Relaxed structures: La4Y4Sc

Films of La4Y4Sc with (001) faces were cut to different thicknesses. Each has the bulk's composition, and bare surfaces. Indices refer to the conventional cell of the ordered crystal (I4/mmm). The in-plane lattice was held at the bulk's, and all atoms relaxed.

La4Y4Sc (I4/mmm), relaxed in r2SCAN:
{"group": "I4/mmm", "cell": {"a": 10.883, "c": 5.185}, "sites": [["La", "8i", 0, 0.3326, 0], ["Sc", "2a", 0, 0, 0], ["Y", "8h", 0.1617, 0.1617, 0.5]]}

La4Y4Sc (I4/mmm), relaxed in PBEsol:
{"group": "I4/mmm", "cell": {"a": 10.615, "c": 5.07}, "sites": [["La", "8i", 0, 0.3339, 0], ["Sc", "2a", 0, 0, 0], ["Y", "8h", 0.1623, 0.1623, 0.5]]}

The (001) surface of La4Y4Sc (I4/mmm), 5.1 Å film, relaxed in r2SCAN:
18
Lattice="10.8831 0 0 0 10.8831 0 0 0 15.5345" pbc="T T F"
La 5.442 1.812 6.505
La 1.812 5.442 6.505
La 9.071 5.442 6.505
La 5.442 9.071 6.505
Y 1.774 1.774 6.652
Y 9.109 1.774 6.652
Y 1.774 9.109 6.652
Y 9.109 9.109 6.652
Sc 5.442 5.442 6.796
Sc 0 0 8.739
Y 3.668 3.668 8.883
Y 7.215 3.668 8.883
Y 3.668 7.215 8.883
Y 7.215 7.215 8.883
La 3.629 0 9.03
La 7.254 0 9.03
La 0 3.629 9.03
La 0 7.254 9.03

The (001) surface of La4Y4Sc (I4/mmm), 5.1 Å film, relaxed in PBEsol:
18
Lattice="10.6172 0 0 0 10.6172 0 0 0 15.5345" pbc="T T F"
La 5.309 1.767 6.509
La 1.767 5.309 6.509
La 8.85 5.309 6.509
La 5.309 8.85 6.509
Y 1.739 1.739 6.656
Y 8.878 1.739 6.656
Y 1.739 8.878 6.656
Y 8.878 8.878 6.656
Sc 5.309 5.309 6.803
Sc 0 0 8.731
Y 3.569 3.569 8.878
Y 7.048 3.569 8.878
Y 3.569 7.048 8.878
Y 7.048 7.048 8.878
La 3.541 0 9.025
La 7.076 0 9.025
La 0 3.541 9.025
La 0 7.076 9.025

The (001) surface of La4Y4Sc (I4/mmm), 7.6 Å film, relaxed in r2SCAN:
27
Lattice="10.8831 0 0 0 10.8831 0 0 0 18.0689" pbc="T T F"
La 5.442 1.812 6.599
La 1.812 5.442 6.599
La 9.071 5.442 6.599
La 5.442 9.071 6.599
Y 1.768 1.768 6.651
Y 9.116 1.768 6.651
Y 1.768 9.116 6.651
Y 9.116 9.116 6.651
Sc 5.442 5.442 6.863
Sc 0 0 9.034
La 3.616 0 9.034
La 7.267 0 9.034
La 0 3.616 9.034
Y 3.638 3.638 9.034
Y 7.245 3.638 9.034
Y 3.638 7.245 9.034
Y 7.245 7.245 9.034
La 0 7.267 9.034
Sc 5.442 5.442 11.206
Y 1.768 1.768 11.418
Y 9.116 1.768 11.418
Y 1.768 9.116 11.418
Y 9.116 9.116 11.418
La 5.442 1.812 11.469
La 1.812 5.442 11.469
La 9.071 5.442 11.469
La 5.442 9.071 11.469

The (001) surface of La4Y4Sc (I4/mmm), 7.6 Å film, relaxed in PBEsol:
27
Lattice="10.6172 0 0 0 10.6172 0 0 0 18.0689" pbc="T T F"
La 5.309 1.745 6.606
La 1.745 5.309 6.606
La 8.872 5.309 6.606
La 5.309 8.872 6.606
Y 1.732 1.732 6.707
Y 8.885 1.732 6.707
Y 1.732 8.885 6.707
Y 8.885 8.885 6.707
Sc 5.309 5.309 6.892
Sc 0 0 9.034
La 3.528 0 9.034
La 7.089 0 9.034
La 0 3.528 9.034
Y 3.552 3.552 9.034
Y 7.065 3.552 9.034
La 0 7.089 9.034
Y 3.552 7.065 9.034
Y 7.065 7.065 9.034
Sc 5.309 5.309 11.177
Y 1.732 1.732 11.362
Y 8.885 1.732 11.362
Y 1.732 8.885 11.362
Y 8.885 8.885 11.362
La 5.309 1.745 11.463
La 1.745 5.309 11.463
La 8.872 5.309 11.463
La 5.309 8.872 11.463

The (001) surface of La4Y4Sc (I4/mmm), 10.1 Å film, relaxed in r2SCAN:
36
Lattice="10.8831 0 0 0 10.8831 0 0 0 20.6034" pbc="T T F"
La 5.442 1.887 6.461
La 1.887 5.442 6.461
La 8.996 5.442 6.461
La 5.442 8.996 6.461
Y 1.76 1.76 6.668
Y 9.123 1.76 6.668
Y 1.76 9.123 6.668
Y 9.123 9.123 6.668
Sc 5.442 5.442 6.906
La 3.658 0 8.923
La 7.225 0 8.923
La 0 3.658 8.923
La 0 7.225 8.923
Sc 0 0 9.007
Y 3.65 3.65 9.024
Y 7.233 3.65 9.024
Y 3.65 7.233 9.024
Y 7.233 7.233 9.024
Y 1.791 1.791 11.58
Y 9.092 1.791 11.58
Sc 5.442 5.442 11.597
Y 1.791 9.092 11.58
Y 9.092 9.092 11.58
La 5.442 1.783 11.681
La 1.783 5.442 11.681
La 9.1 5.442 11.681
La 5.442 9.1 11.681
Sc 0 0 13.698
Y 3.682 3.682 13.936
Y 7.202 3.682 13.936
Y 3.682 7.202 13.936
Y 7.202 7.202 13.936
La 3.555 0 14.143
La 7.329 0 14.143
La 0 3.555 14.143
La 0 7.329 14.143

The (001) surface of La4Y4Sc (I4/mmm), 10.1 Å film, relaxed in PBEsol:
36
Lattice="10.6172 0 0 0 10.6172 0 0 0 20.6034" pbc="T T F"
La 5.309 1.831 6.53
La 1.831 5.309 6.53
La 8.786 5.309 6.53
La 5.309 8.786 6.53
Y 1.727 1.727 6.721
Y 8.891 1.727 6.721
Y 1.727 8.891 6.721
Y 8.891 8.891 6.721
Sc 5.309 5.309 6.965
Sc 0 0 9.032
La 3.577 0 8.981
La 7.04 0 8.981
La 0 3.577 8.981
La 0 7.04 8.981
Y 3.553 3.553 9.058
Y 7.064 3.553 9.058
Y 3.553 7.064 9.058
Y 7.064 7.064 9.058
Y 1.756 1.756 11.545
Y 8.862 1.756 11.545
Y 1.756 8.862 11.545
Y 8.862 8.862 11.545
La 5.309 1.732 11.622
La 1.732 5.309 11.622
Sc 5.309 5.309 11.571
La 8.885 5.309 11.622
La 5.309 8.885 11.622
Sc 0 0 13.639
Y 3.582 3.582 13.883
Y 7.035 3.582 13.883
Y 3.582 7.035 13.883
Y 7.035 7.035 13.883
La 3.477 0 14.073
La 7.14 0 14.073
La 0 3.477 14.073
La 0 7.14 14.073
